Relaxed structures: ZnTe

Films of ZnTe with (110) faces were cut to different thicknesses. Each has the bulk's composition, and bare surfaces. The in-plane lattice was held at the bulk's, and all atoms relaxed.

The (110) surface of ZnTe (F-43m), 12.9 Å film, relaxed in PBEsol (GPAW):
12
Lattice="6.0539 0 0 0 4.2808 0 0 0 23.7206" pbc="T T F"
Te 4.496 0 6.295
Zn 5.699 2.14 7.054
Zn 3.149 0 8.529
Te 1.623 2.14 8.696
Te 4.618 0 10.739
Zn 0.088 2.14 10.842
Zn 3.115 0 12.878
Te 1.591 2.14 12.981
Te 4.65 0 15.024
Zn 0.122 2.14 15.191
Zn 2.672 0 16.667
Te 1.469 2.14 17.426

The (110) surface of ZnTe (F-43m), 17.2 Å film, relaxed in PBEsol (GPAW):
16
Lattice="6.0539 0 0 0 4.2808 0 0 0 28.0089" pbc="T T F"
Te 4.472 0 6.3
Zn 5.678 2.14 7.051
Zn 3.131 0 8.54
Te 1.604 2.14 8.69
Te 4.595 0 10.753
Zn 0.065 2.14 10.828
Zn 3.093 0 12.901
Te 1.578 2.14 12.959
Te 4.605 0 15.05
Zn 0.066 2.14 15.108
Zn 3.092 0 17.181
Te 1.568 2.14 17.256
Te 4.631 0 19.319
Zn 0.104 2.14 19.469
Zn 2.651 0 20.958
Te 1.445 2.14 21.709
